Relaxed structures: PdNiAlBi

Films of PdNiAlBi were cut with (100) or (110) faces. Each has the bulk's composition, and bare surfaces. Indices refer to the conventional cell of the ordered crystal (Pmn21). The in-plane lattice was held at the bulk's, and all atoms relaxed.

The (100) surface of PdNiAlBi (Pmn21), 12.5 Å film, relaxed in PBE (VASP):
24
Lattice="6.3541 0 0 0 5.2787 0 0 0 23.4468" pbc="T T F"
Bi 5.767 1.996 6.322
Pd 2.324 3.229 6.528
Al 2.674 0.583 6.727
Ni 4.694 4.447 6.714
Bi 0.419 4.563 8.492
Pd 4.289 0.946 8.645
Ni 1.572 1.781 8.604
Al 3.664 3.432 8.626
Al 2.685 0.764 10.666
Pd 2.2 3.42 10.657
Ni 4.695 4.482 10.664
Bi 5.908 2.03 10.75
Bi 0.447 4.669 12.696
Pd 4.154 0.781 12.79
Ni 1.659 1.843 12.783
Al 3.669 3.403 12.781
Al 2.69 0.792 14.821
Pd 2.065 3.585 14.802
Ni 4.783 4.421 14.843
Bi 5.935 1.923 14.955
Ni 1.66 1.807 16.733
Al 3.681 3.222 16.719
Pd 4.03 0.59 16.919
Bi 0.587 4.636 17.125

The (110) surface of PdNiAlBi (Pmn21), 10.5 Å film, relaxed in PBE (VASP):
24
Lattice="5.2787 0 0 0 7.6051 0 0 0 22.7958" pbc="T T F"
Bi 4.488 0.461 7.059
Pd 2.933 5.022 7.063
Al 0.281 5.271 7.084
Ni 1.746 7.199 7.988
Ni 4.556 3.225 8.111
Bi 1.926 2.417 8.162
Al 3.568 5.711 9.277
Pd 0.944 5.072 9.471
Pd 3.593 0.55 9.803
Al 0.869 0.004 10.261
Bi 4.802 2.957 10.767
Ni 1.964 1.97 11.331
Ni 4.604 6.067 11.465
Bi 2.162 5.079 12.028
Al 3.508 0.427 12.535
Pd 0.954 7.486 12.993
Pd 3.584 2.964 13.325
Al 0.929 2.325 13.519
Bi 4.566 5.619 14.634
Ni 1.917 4.811 14.685
Ni 4.386 0.837 14.808
Al 2.921 2.765 15.712
Pd 0.294 3.015 15.733
Bi 1.849 7.575 15.737
